Relaxed structures: ZrTa2MoSi2

In ZrTa2MoSi2, every Mo atom was replaced by Ti, V or Nb. Each began in the structure of ZrTa2MoSi2, and the atoms and the lattice relaxed within its symmetry.

ZrTa2MoSi2 (Cm), relaxed in PBEsol:
{"group": "Cm", "cell": {"a": 8.58, "b": 5.086, "c": 6.135, "beta": 134.07}, "sites": [["Mo", "2a", 0.1692, 0.5, 0.8338], ["Si", "4b", 0.0001, 0.2488, 0.9947], ["Ta", "2a", 0.3283, 0.5, 0.4918], ["Ta", "2a", 0.345, 0, 0.1874], ["Zr", "2a", 0.1573, 0, 0.4976]]}

ZrTa2MoSi2 (Cm), relaxed in r2SCAN+SOC:
{"group": "Cm", "cell": {"a": 8.647, "b": 5.1, "c": 6.176, "beta": 134.15}, "sites": [["Mo", "2a", 0.1697, 0.5, 0.8344], ["Si", "4b", 0.0005, 0.2489, 0.9952], ["Ta", "2a", 0.328, 0.5, 0.4924], ["Ta", "2a", 0.3437, 0, 0.1848], ["Zr", "2a", 0.1577, 0, 0.498]]}

ZrTa2TiSi2 (Cm), relaxed in PBEsol:
{"group": "Cm", "cell": {"a": 8.73, "b": 5.063, "c": 6.212, "beta": 134.55}, "sites": [["Si", "4b", 0.0012, 0.2497, 0.9976], ["Ta", "2a", 0.3372, 0.5, 0.4981], ["Ta", "2a", 0.3431, 0, 0.185], ["Ti", "2a", 0.1615, 0.5, 0.8222], ["Zr", "2a", 0.1558, 0, 0.4995]]}

ZrTa2TiSi2 (Cm), relaxed in r2SCAN+SOC:
{"group": "Cm", "cell": {"a": 8.795, "b": 5.084, "c": 6.254, "beta": 134.61}, "sites": [["Si", "4b", 0.0014, 0.2498, 0.998], ["Ta", "2a", 0.3372, 0.5, 0.4985], ["Ta", "2a", 0.3423, 0, 0.1835], ["Ti", "2a", 0.1615, 0.5, 0.8224], ["Zr", "2a", 0.1561, 0, 0.4996]]}

ZrTa2VSi2 (Cm), relaxed in PBEsol:
{"group": "Cm", "cell": {"a": 8.556, "b": 5.038, "c": 6.12, "beta": 134.02}, "sites": [["Si", "4b", 0.4993, 0.2507, 0.9931], ["Ta", "2a", 0.3317, 0.5, 0.4935], ["Ta", "2a", 0.3461, 0, 0.1899], ["V", "2a", 0.1678, 0.5, 0.8328], ["Zr", "2a", 0.1558, 0, 0.4977]]}

ZrTa2VSi2 (Cm), relaxed in r2SCAN+SOC:
{"group": "Cm", "cell": {"a": 8.626, "b": 5.049, "c": 6.161, "beta": 134.08}, "sites": [["Si", "4b", 0.4998, 0.2504, 0.9937], ["Ta", "2a", 0.3316, 0.5, 0.4942], ["Ta", "2a", 0.3445, 0, 0.1871], ["V", "2a", 0.1683, 0.5, 0.8332], ["Zr", "2a", 0.156, 0, 0.4981]]}

ZrTa2NbSi2 (Cm), relaxed in PBEsol:
{"group": "Cm", "cell": {"a": 8.73, "b": 5.11, "c": 6.222, "beta": 134.47}, "sites": [["Nb", "2a", 0.1631, 0.5, 0.8235], ["Si", "4b", 0.002, 0.2499, 0.9992], ["Ta", "2a", 0.3332, 0.5, 0.4983], ["Ta", "2a", 0.3413, 0, 0.1804], ["Zr", "2a", 0.1584, 0, 0.4993]]}

ZrTa2NbSi2 (Cm), relaxed in r2SCAN+SOC:
{"group": "Cm", "cell": {"a": 8.794, "b": 5.126, "c": 6.267, "beta": 134.49}, "sites": [["Nb", "2a", 0.1633, 0.5, 0.8238], ["Si", "4b", 0.0023, 0.25, 0.9996], ["Ta", "2a", 0.333, 0.5, 0.4986], ["Ta", "2a", 0.3406, 0, 0.1791], ["Zr", "2a", 0.1586, 0, 0.4994]]}
